Relaxed structures: SmScO3

Films of SmScO3 with (100) faces were cut to different thicknesses. Each has the bulk's composition, and bare surfaces. The in-plane lattice was held at the bulk's, and all atoms relaxed.

SmScO3 (Pnma), spin-polarized, relaxed in PBEsol:
{"group": "Pnma", "cell": {"a": 5.725, "b": 7.898, "c": 5.504}, "sites": [["O", "4c", 0.0459, 0.75, 0.1135], ["O", "8d", 0.1923, 0.558, 0.6907], ["Sc", "4a", 0, 0, 0], ["Sm", "4c", 0.0558, 0.25, 0.4872]]}

The (100) surface of SmScO3 (Pnma), 5.7 Å film, spin-polarized, relaxed in PBEsol:
20
Lattice="7.8974 0 0 0 5.5041 0 0 0 18.0644" pbc="T T F"
O 4.084 4.602 6.735
O 7.763 4.602 6.735
O 5.923 2.131 7.439
Sm 1.974 5.339 7.395
Sc 4.04 2.863 7.696
Sc 7.806 2.863 7.696
O 1.974 3.137 7.828
Sm 5.923 5.432 7.832
O 0.433 1.028 8.648
O 3.515 1.028 8.648
O 4.382 3.78 9.416
O 7.464 3.78 9.416
O 5.923 0.385 10.236
Sm 1.974 2.68 10.232
Sc 0.092 0.111 10.369
Sc 3.857 0.111 10.369
O 1.974 4.883 10.626
Sm 5.923 2.587 10.669
O 0.135 1.85 11.329
O 3.814 1.85 11.329

The (100) surface of SmScO3 (Pnma), 8.6 Å film, spin-polarized, relaxed in PBEsol:
30
Lattice="7.8974 0 0 0 5.5041 0 0 0 20.9266" pbc="T T F"
O 4.091 4.706 6.785
O 7.755 4.706 6.785
O 5.923 2.175 7.261
Sm 1.974 5.416 7.504
Sc 4.068 2.903 7.638
Sc 7.778 2.903 7.638
O 1.974 3.142 7.723
Sm 5.923 0.03 7.855
O 0.424 1.116 8.724
O 3.524 1.116 8.724
O 4.399 3.797 9.38
O 7.447 3.797 9.38
Sm 1.974 2.641 10.066
O 5.923 0.619 10.318
Sc 0 0 10.463
Sc 3.949 0 10.463
O 1.974 4.885 10.608
Sm 5.923 2.863 10.86
O 0.45 1.707 11.546
O 3.499 1.707 11.546
O 4.373 4.388 12.203
O 7.473 4.388 12.203
Sm 1.974 5.474 13.072
O 5.923 2.362 13.203
Sc 0.119 2.601 13.289
Sc 3.829 2.601 13.289
Sm 5.923 0.088 13.422
O 1.974 3.329 13.665
O 0.142 0.798 14.142
O 3.807 0.798 14.142
